Computed properties of LaRhNiP2 (P4/nmm)

The starting structure is a calculated one from the Open Quantum Materials Database.

How was it computed?
The geometry is from r2SCAN (our DFT code, 500 eV cutoff) under symmetry constraints. Single-point runs followed with the hybrid HSE06 (our DFT code). Values from PBEsol (our DFT code) follow a separate relaxation.

Computing times, on virtual CPUs of a shared AMD EPYC server
Method | k-points | One run
r2SCAN (our DFT code) | 7×7×3 | 28 s on 1 CPU
r2SCAN (VASP) | 7×7×3 | not given
PBEsol (our DFT code) | 7×7×3 | 20 s on 1 CPU
r2SCAN+rVV10 (our DFT code) | 7×7×3 | 16 s on 1 CPU
TM (VASP) | 7×7×3 | not given
HISS (our DFT code) | 7×7×3 | 64 s on 4 CPUs
HSE06 (our DFT code) | 7×7×3 | 54 s on 4 CPUs
PBEsol+DMFT (w2dynamics) | 8×8×4 | not given
One run is the wall time to compute the 10-atom cell from scratch, at fixed geometry with those k-points, plus any analysis of its bands, orbitals and charges, which differs between methods. DMFT's k-points and times are for primitive cells, which can have fewer atoms, and one run covers its bands and all the iterations of its loop.

The properties listed below are for a state with no moment on Ni. The formation energy's elemental references include orthorhombic P. HSE06 tends to make a metal's bands too wide and its moments too large, so a GGA is often nearer to measurement. The density of states is a broadened average over interpolated bands, and can be 20% or more from the value at the Fermi level itself.

What does the calculation predict?
Property | r2SCAN | HSE06 | PBEsol
Formation energy (eV/atom) | −1.156 | n/a | −1.166
Volume per atom (Å³) | 16.04 | n/a | 15.57
Bulk modulus (GPa) | n/a | n/a | 161
Density of states at E_F (states/eV per atom) | 0.36 | 0.21 | 0.34
Shear modulus (GPa) | n/a | n/a | 90

It has no band gap in r2SCAN. It has none in HISS or HSE06 either. Dynamical mean-field theory (PBEsol+DMFT in w2dynamics; U = 8.5 eV and J = 0.93 eV on Ni d; U = 4.5 eV and J = 0.67 eV on Rh d; a static U of 2 eV on P p; no 4f states) describes the paramagnet at 600 K. Such results depend on U and J, and some true Mott insulators stay metals. The paramagnet is a Fermi liquid. It has a mass enhancement of 1.1 and no large unscreened d moment.

What is known of its stability?
At 0 K, PBEsol finds no imaginary vibration at the zone centre.

Where are the atoms?
The crystal is tetragonal (P4/nmm). Its primitive cell in JSON:
{"lattice_angstrom": [[4.1106, 0.0, 0.0], [0.0, 4.1106, 0.0], [0.0, 0.0, 9.4939]], "species": ["P", "P", "P", "P", "Ni", "Ni", "Rh", "Rh", "La", "La"], "fractional": [[0.0, 0.0, 0.5], [0.5, 0.5, 0.5], [0.5, 0.0, 0.8588], [0.0, 0.5, 0.1412], [0.5, 0.0, 0.6079], [0.0, 0.5, 0.3921], [0.0, 0.0, 0.0], [0.5, 0.5, 0.0], [0.5, 0.0, 0.2613], [0.0, 0.5, 0.7387]]}